SrCa2PbTe2Se2 (P2/m)

This crystal was built from SrCa2PbTe4 (P2/m) by replacing 50% of the Te by Se in an ordered pattern.

Structure relaxed by r2SCAN in our DFT code. Also run on that structure: G0W0@PBEsol (VASP) and the hybrid r2SCAN50+SOC (our DFT code). Relaxed separately: PBEsol (our DFT code).

Computing times, on virtual CPUs of a shared AMD EPYC server
Method | k-points | One run
r2SCAN (our DFT code) | 3×5×3 | 51 s on 1 CPU
PBEsol (our DFT code) | 3×5×3 | 26 s on 1 CPU
GLLB-SC (GPAW) | 3×5×3 | not given
r2SCAN-L (VASP) | 3×5×3 | not given
HSE06 (our DFT code) | 2×3×2 | 52 s on 1 CPU
r2SCAN50+SOC (our DFT code) | 2×3×2 | 3.4 min on 4 CPUs
G0W0@PBEsol (VASP) | 2×3×2 | not given
evGW@r2SCAN (VASP) | 2×3×2 | not given
One run is the wall time to compute the 8-atom cell from scratch, at fixed geometry with those k-points, plus any analysis of its bands, orbitals and charges, which differs between methods.

The G0W0@PBEsol gap is rough, as its basis and k-mesh aren't fully converged. r2SCAN50 is a global hybrid on r2SCAN. r2SCAN50 typically makes a semiconductor's gap 2.2 eV too wide.

Monoclinic, P2/m (No. 10), with a = 7.715 Å, b = 4.470 Å, c = 7.751 Å, β = 109.2°
Ca 1f (0, 1/2, 1/2), 1g (1/2, 0, 1/2)
Sr 1a (0, 0, 0)
Se 2m (0.246, 0, 0.738)
Te 2n (0.256, 1/2, 0.263)
Pb 1e (1/2, 1/2, 0)

Sr has 2 Se at 3.20 and 4 Te at 3.23 Å.

Property | Method and value
Band gap (eV) | r2SCAN gives 2.49, G0W0@PBEsol gives 2.72, PBEsol gives 1.93, r2SCAN50+SOC gives 4.37
Formation energy (eV/atom) | r2SCAN gives −1.696, PBEsol gives −1.453
Volume per atom (Å³) | r2SCAN gives 31.56, PBEsol gives 30.36
Bulk modulus (GPa) | PBEsol gives 44
Harmonic-mean electron mass (m_e) | PBEsol gives 0.359
Harmonic-mean hole mass (m_e) | PBEsol gives 0.47

In r2SCAN the valence edge is mainly Te p and Se p. evGW@r2SCAN tends to overestimate gaps. The self-consistent evGW@r2SCAN in the program VASP gives a band gap of 3.17 eV.

At 0 K, r2SCAN finds a vibration that is very soft or unstable. Its r2SCAN energy of mixing from SrCa2PbTe4 and SrCa2PbSe4 in the P2/m structure is +53 meV/atom.